Relaxed structures: TiNbCAs

In TiNbCAs, every Nb atom was replaced by Mo, Hf or W. Each began in the structure of TiNbCAs, and the atoms and the lattice relaxed within its symmetry.

TiNbCAs (P-6m2), relaxed in rVV10 (VASP):
{"group": "P-6m2", "cell": {"a": 3.306, "c": 12.062}, "sites": [["As", "1a", 0, 0, 0], ["As", "1d", "1/3", "2/3", 0.5], ["C", "2i", "2/3", "1/3", 0.259], ["Nb", "2h", "1/3", "2/3", 0.1579], ["Ti", "2g", 0, 0, 0.3486]]}

TiNbCAs (P-6m2), relaxed in SCAN (VASP):
{"group": "P-6m2", "cell": {"a": 3.267, "c": 11.881}, "sites": [["As", "1a", 0, 0, 0], ["As", "1d", "1/3", "2/3", 0.5], ["C", "2i", "2/3", "1/3", 0.2589], ["Nb", "2h", "1/3", "2/3", 0.1563], ["Ti", "2g", 0, 0, 0.3496]]}

TiNbCAs (P-6m2), relaxed in r2SCAN-L (VASP):
{"group": "P-6m2", "cell": {"a": 3.279, "c": 11.883}, "sites": [["As", "1a", 0, 0, 0], ["As", "1d", "1/3", "2/3", 0.5], ["C", "2i", "2/3", "1/3", 0.2578], ["Nb", "2h", "1/3", "2/3", 0.1567], ["Ti", "2g", 0, 0, 0.3493]]}

TiNbCAs (P-6m2), relaxed in HSE06 (our DFT code):
{"group": "P-6m2", "cell": {"a": 3.25, "c": 11.803}, "sites": [["As", "1a", 0, 0, 0], ["As", "1d", "1/3", "2/3", 0.5], ["C", "2i", "2/3", "1/3", 0.2581], ["Nb", "2h", "1/3", "2/3", 0.1564], ["Ti", "2g", 0, 0, 0.3492]]}

TiNbCAs (P-6m2), relaxed in optB88-vdW (SIESTA):
{"group": "P-6m2", "cell": {"a": 3.29, "c": 11.971}, "sites": [["As", "1a", 0, 0, 0], ["As", "1d", "1/3", "2/3", 0.5], ["C", "2i", "2/3", "1/3", 0.2576], ["Nb", "2h", "1/3", "2/3", 0.1575], ["Ti", "2g", 0, 0, 0.3483]]}

TiMoCAs (P-6m2), relaxed in PBEsol (our DFT code):
{"group": "P-6m2", "cell": {"a": 3.166, "c": 11.848}, "sites": [["As", "1a", 0, 0, 0], ["As", "1d", "1/3", "2/3", 0.5], ["C", "2i", "2/3", "1/3", 0.2534], ["Mo", "2h", "1/3", "2/3", 0.1598], ["Ti", "2g", 0, 0, 0.347]]}

TiMoCAs (P-6m2), relaxed in rVV10 (VASP):
{"group": "P-6m2", "cell": {"a": 3.234, "c": 12.037}, "sites": [["As", "1a", 0, 0, 0], ["As", "1d", "1/3", "2/3", 0.5], ["C", "2i", "2/3", "1/3", 0.254], ["Mo", "2h", "1/3", "2/3", 0.1611], ["Ti", "2g", 0, 0, 0.3468]]}

TiMoCAs (P-6m2), relaxed in SCAN (VASP):
{"group": "P-6m2", "cell": {"a": 3.192, "c": 11.812}, "sites": [["As", "1a", 0, 0, 0], ["As", "1d", "1/3", "2/3", 0.5], ["C", "2i", "2/3", "1/3", 0.2523], ["Mo", "2h", "1/3", "2/3", 0.158], ["Ti", "2g", 0, 0, 0.3462]]}

TiMoCAs (P-6m2), relaxed in r2SCAN-L (VASP):
{"group": "P-6m2", "cell": {"a": 3.219, "c": 11.849}, "sites": [["As", "1a", 0, 0, 0], ["As", "1d", "1/3", "2/3", 0.5], ["C", "2i", "2/3", "1/3", 0.2539], ["Mo", "2h", "1/3", "2/3", 0.1598], ["Ti", "2g", 0, 0, 0.3473]]}

TiMoCAs (P-6m2), relaxed in HSE06 (our DFT code):
{"group": "P-6m2", "cell": {"a": 3.18, "c": 11.766}, "sites": [["As", "1a", 0, 0, 0], ["As", "1d", "1/3", "2/3", 0.5], ["C", "2i", "2/3", "1/3", 0.2534], ["Mo", "2h", "1/3", "2/3", 0.1588], ["Ti", "2g", 0, 0, 0.3466]]}

TiHfCAs (P-6m2), relaxed in PBEsol (our DFT code):
{"group": "P-6m2", "cell": {"a": 3.275, "c": 12.222}, "sites": [["As", "1a", 0, 0, 0], ["As", "1d", "1/3", "2/3", 0.5], ["C", "2i", "2/3", "1/3", 0.2621], ["Hf", "2h", "1/3", "2/3", 0.1609], ["Ti", "2g", 0, 0, 0.3532]]}

TiHfCAs (P-6m2), relaxed in rVV10 (VASP):
{"group": "P-6m2", "cell": {"a": 3.352, "c": 12.356}, "sites": [["As", "1a", 0, 0, 0], ["As", "1d", "1/3", "2/3", 0.5], ["C", "2i", "2/3", "1/3", 0.2613], ["Hf", "2h", "1/3", "2/3", 0.1611], ["Ti", "2g", 0, 0, 0.3529]]}

TiHfCAs (P-6m2), relaxed in SCAN (VASP):
{"group": "P-6m2", "cell": {"a": 3.305, "c": 12.128}, "sites": [["As", "1a", 0, 0, 0], ["As", "1d", "1/3", "2/3", 0.5], ["C", "2i", "2/3", "1/3", 0.2601], ["Hf", "2h", "1/3", "2/3", 0.1595], ["Ti", "2g", 0, 0, 0.3537]]}

TiHfCAs (P-6m2), relaxed in r2SCAN-L (VASP):
{"group": "P-6m2", "cell": {"a": 3.35, "c": 12.059}, "sites": [["As", "1a", 0, 0, 0], ["As", "1d", "1/3", "2/3", 0.5], ["C", "2i", "2/3", "1/3", 0.2597], ["Hf", "2h", "1/3", "2/3", 0.1583], ["Ti", "2g", 0, 0, 0.3545]]}

TiHfCAs (P-6m2), relaxed in HSE06 (our DFT code):
{"group": "P-6m2", "cell": {"a": 3.327, "c": 12.052}, "sites": [["As", "1a", 0, 0, 0], ["As", "1d", "1/3", "2/3", 0.5], ["C", "2i", "2/3", "1/3", 0.2622], ["Hf", "2h", "1/3", "2/3", 0.1588], ["Ti", "2g", 0, 0, 0.3552]]}

TiWCAs (P-6m2), relaxed in PBEsol (our DFT code):
{"group": "P-6m2", "cell": {"a": 3.175, "c": 11.831}, "sites": [["As", "1a", 0, 0, 0], ["As", "1d", "1/3", "2/3", 0.5], ["C", "2i", "2/3", "1/3", 0.2527], ["Ti", "2g", 0, 0, 0.3469], ["W", "2h", "1/3", "2/3", 0.1602]]}

TiWCAs (P-6m2), relaxed in rVV10 (VASP):
{"group": "P-6m2", "cell": {"a": 3.243, "c": 12.007}, "sites": [["As", "1a", 0, 0, 0], ["As", "1d", "1/3", "2/3", 0.5], ["C", "2i", "2/3", "1/3", 0.2529], ["Ti", "2g", 0, 0, 0.3467], ["W", "2h", "1/3", "2/3", 0.1615]]}

TiWCAs (P-6m2), relaxed in SCAN (VASP):
{"group": "P-6m2", "cell": {"a": 3.19, "c": 11.785}, "sites": [["As", "1a", 0, 0, 0], ["As", "1d", "1/3", "2/3", 0.5], ["C", "2i", "2/3", "1/3", 0.2509], ["Ti", "2g", 0, 0, 0.3461], ["W", "2h", "1/3", "2/3", 0.1588]]}

TiWCAs (P-6m2), relaxed in r2SCAN-L (VASP):
{"group": "P-6m2", "cell": {"a": 3.227, "c": 11.818}, "sites": [["As", "1a", 0, 0, 0], ["As", "1d", "1/3", "2/3", 0.5], ["C", "2i", "2/3", "1/3", 0.2525], ["Ti", "2g", 0, 0, 0.3471], ["W", "2h", "1/3", "2/3", 0.16]]}

TiWCAs (P-6m2), relaxed in HSE06 (our DFT code):
{"group": "P-6m2", "cell": {"a": 3.191, "c": 11.75}, "sites": [["As", "1a", 0, 0, 0], ["As", "1d", "1/3", "2/3", 0.5], ["C", "2i", "2/3", "1/3", 0.2528], ["Ti", "2g", 0, 0, 0.3468], ["W", "2h", "1/3", "2/3", 0.1593]]}

TiWCAs (P-6m2), relaxed in optB88-vdW (SIESTA):
{"group": "P-6m2", "cell": {"a": 3.241, "c": 11.916}, "sites": [["As", "1a", 0, 0, 0], ["As", "1d", "1/3", "2/3", 0.5], ["C", "2i", "2/3", "1/3", 0.2526], ["Ti", "2g", 0, 0, 0.3469], ["W", "2h", "1/3", "2/3", 0.1615]]}

TiMoCAs (P-6m2), held on the lattice of TiNbCAs, relaxed in r2SCAN (our DFT code):
{"group": "P-6m2", "cell": {"a": 3.273, "c": 11.86}, "sites": [["As", "1a", 0, 0, 0], ["As", "1d", "1/3", "2/3", 0.5], ["C", "2i", "2/3", "1/3", 0.2517], ["Mo", "2h", "1/3", "2/3", 0.1597], ["Ti", "2g", 0, 0, 0.3458]]}

TiMoCAs (P-6m2), held on the lattice of TiNbCAs, relaxed in PBEsol (our DFT code):
{"group": "P-6m2", "cell": {"a": 3.234, "c": 11.857}, "sites": [["As", "1a", 0, 0, 0], ["As", "1d", "1/3", "2/3", 0.5], ["C", "2i", "2/3", "1/3", 0.2521], ["Mo", "2h", "1/3", "2/3", 0.1602], ["Ti", "2g", 0, 0, 0.3458]]}

TiMoCAs (P-6m2), held on the lattice of TiNbCAs, relaxed in rVV10 (VASP):
{"group": "P-6m2", "cell": {"a": 3.306, "c": 12.063}, "sites": [["As", "1a", 0, 0, 0], ["As", "1d", "1/3", "2/3", 0.5], ["C", "2i", "2/3", "1/3", 0.2526], ["Mo", "2h", "1/3", "2/3", 0.1616], ["Ti", "2g", 0, 0, 0.3456]]}

TiMoCAs (P-6m2), held on the lattice of TiNbCAs, relaxed in SCAN (VASP):
{"group": "P-6m2", "cell": {"a": 3.267, "c": 11.88}, "sites": [["As", "1a", 0, 0, 0], ["As", "1d", "1/3", "2/3", 0.5], ["C", "2i", "2/3", "1/3", 0.251], ["Mo", "2h", "1/3", "2/3", 0.1583], ["Ti", "2g", 0, 0, 0.3445]]}

TiMoCAs (P-6m2), held on the lattice of TiNbCAs, relaxed in r2SCAN-L (VASP):
{"group": "P-6m2", "cell": {"a": 3.279, "c": 11.883}, "sites": [["As", "1a", 0, 0, 0], ["As", "1d", "1/3", "2/3", 0.5], ["C", "2i", "2/3", "1/3", 0.2526], ["Mo", "2h", "1/3", "2/3", 0.1601], ["Ti", "2g", 0, 0, 0.3462]]}

TiMoCAs (P-6m2), held on the lattice of TiNbCAs, relaxed in HSE06 (our DFT code):
{"group": "P-6m2", "cell": {"a": 3.25, "c": 11.803}, "sites": [["As", "1a", 0, 0, 0], ["As", "1d", "1/3", "2/3", 0.5], ["C", "2i", "2/3", "1/3", 0.2521], ["Mo", "2h", "1/3", "2/3", 0.1591], ["Ti", "2g", 0, 0, 0.3453]]}
